CdZnBr4 (P2/m)

CdZnBr4 was built from MgZnBr4 (P2/m; itself made from MgCl2 by substitution) by replacing Mg by Cd.

Method
rev-vdW-DF2: plane-wave DFT (VASP), gave the structure
HSE06@PBE: hybrid DFT (GPAW), at the rev-vdW-DF2 geometry
GLLB-SC: DFT with a model potential (GPAW), at the rev-vdW-DF2 geometry

Computing times, on virtual CPUs of a shared server
Method | k-points | One run
rev-vdW-DF2 (VASP) | 4×7×4 | not given
GLLB-SC (GPAW) | 4×7×4 | 67 s on 2 CPUs
HSE06@PBE (GPAW) | 3×4×2 | 74 s on 2 CPUs
One run is the wall time to compute the 6-atom cell from scratch, at fixed geometry with those k-points, plus any analysis of its bands, orbitals and charges, which differs between methods.

The formation energy's elemental references include the Br2 molecule.

Structure
{"space_group": "P2/m (No. 10)", "abc_angstrom": [6.234, 3.874, 6.772], "angles": [90, 90.47, 90], "sites": [["Cd", "1a", 0, 0, 0], ["Zn", "1f", 0, 0.5, 0.5], ["Br", "2n", 0.7488, 0.5, 0.1817], ["Br", "2m", 0.2405, 0, 0.3476]]}

Zn has 6 Br at 2.65 to 2.66 Å; Cd has 6 Br at 2.78 Å.

Properties
Method | Band gap (eV) | Formation energy (eV/atom) | Volume per atom (Å³) | Harmonic-mean electron mass (m_e)
rev-vdW-DF2 | 2.68 | −1.063 | 27.26 | 0.250
HSE06@PBE | 3.91 | n/a | n/a | n/a
GLLB-SC | 4.72 | n/a | n/a | 0.308

In rev-vdW-DF2 the gap is indirect; the valence edge is mainly Br p; the conduction edge is mainly Zn s, Br p and Cd s.